Crystal record: Ba2ZnAsBi (P21/m)

This crystal was built from Ba2ZnAsSb (P21/m) by replacing Sb by Bi.

Method
We optimised the atoms and lattice with plane-wave HSE06 in VASP, keeping the symmetry. For comparison we relaxed it with r2SCAN (VASP), the machine-learned potential SevenNet-0 and PBEsol (VASP).

Computing times, on virtual CPUs of a shared AMD EPYC server
Method | k-points | One run
HSE06 (VASP) | 2×4×2 | not given
PBEsol (VASP) | 3×5×3 | not given
r2SCAN (VASP) | 3×5×3 | not given
GLLB-SC (GPAW) | 3×5×3 | 4.8 min on 2 CPUs
SevenNet-0 | n/a | under 1 s on 1 CPU
One run is the wall time to compute the 10-atom cell from scratch, at fixed geometry with those k-points, plus any analysis of its bands, orbitals and charges, which differs between methods. Semilocal runs correct the energies, forces and stresses of HSE06 (VASP) for a coarse k-mesh, and a single run's time leaves them out.

Spin-orbit coupling is left out of the properties listed below, though the crystal holds Bi. The HSE06 k-mesh is coarse, which can put its gap about 0.05 eV off.

Structure
Monoclinic, P21/m (No. 11), with a = 8.000 Å, b = 4.705 Å, c = 10.118 Å, β = 106.7°
Zn 2e (0.483, 1/4, 0.2612)
As 2e (0.173, 1/4, 0.1744)
Bi 2e (0.320, 1/4, 0.6971)
Ba 2e (0.198, 3/4, 0.3964), 2e (0.769, 1/4, 0.0321)

Stability
At 0 K, SevenNet-0 finds no imaginary vibration in a supercell of 40 atoms.

Properties
Property | HSE06 | r2SCAN | SevenNet-0 | PBEsol
Band gap (eV) | 0.82 | 0.55 | n/a | 0.16
Formation energy (eV/atom) | −0.999 | −1.036 | −0.893 | −0.835
Volume per atom (Å³) | 36.48 | 36.31 | 37.57 | 34.69
Bulk modulus (GPa) | n/a | n/a | 26 | n/a
Harmonic-mean electron mass (m_e) | n/a | 0.244 | n/a | n/a
Harmonic-mean hole mass (m_e) | n/a | 0.14 | n/a | n/a

In HSE06 the gap is direct; the valence edge is mainly Bi p and As p.